Orthorhombic CsKNa2Au4 from first principles

This crystal was modelled from CsRbAu2 (P4/mmm; itself made from CsAu by substitution) by replacing Rb by Na, then making a 1 + 1 superlattice of Cs and K (100) planes (on the ordered crystal's own axes).

How was it computed?
Structure relaxed by PBE in the program VASP. Relaxed separately: the machine-learned potential MACE-MPA-0, r2SCAN (VASP) and LDA (GPAW).

Computing times, on virtual CPUs of a shared server
Method | k-points | One run
PBE (VASP) | 9×5×5 | not given
LDA (GPAW) | 9×5×5 | 2.3 min on 4 CPUs
r2SCAN (VASP) | 9×5×5 | not given
MACE-MPA-0 | n/a | under 1 s on 1 CPU
One run is the wall time to compute the 8-atom cell from scratch, at fixed geometry with those k-points, plus any analysis of its bands, orbitals and charges, which differs between methods.

The density of states is a broadened average over interpolated bands, and can be 20% or more from the value at the Fermi level itself.

What does the calculation predict?
Formation energy (eV/atom): PBE gives −0.247, MACE-MPA-0 gives −0.264, r2SCAN gives −0.284, LDA gives −0.161
Volume per atom (Å³): PBE gives 28.95, MACE-MPA-0 gives 29.14, r2SCAN gives 27.42, LDA gives 24.38
Bulk modulus (GPa): PBE gives 18, MACE-MPA-0 gives 18
Density of states within 0.4 eV of E_F (states/eV per atom): PBE gives 0.14, r2SCAN gives 0.11, LDA gives 0.17
Shear modulus (GPa): PBE gives 10, MACE-MPA-0 gives 9

It has no band gap in PBE, and the states at the Fermi level are mainly Au s and Au p.

What is known of its stability?
At 0 K, PBE finds no imaginary vibration at the zone centre, though MACE-MPA-0 finds a vibration that is very soft or unstable.

Where are the atoms?
The crystal is orthorhombic (Pmmm). Its primitive cell in extended XYZ format, in Å:
8
Lattice="-3.8576 0 0 0 0 -7.7156 0 -7.7804 0" pbc="T T T"
Na 0 0 0
Na 0 0 -3.858
K 0 -3.89 0
Cs 0 -3.89 -3.858
Au -1.929 -1.501 -5.893
Au -1.929 -1.501 -1.823
Au -1.929 -6.279 -5.893
Au -1.929 -6.279 -1.823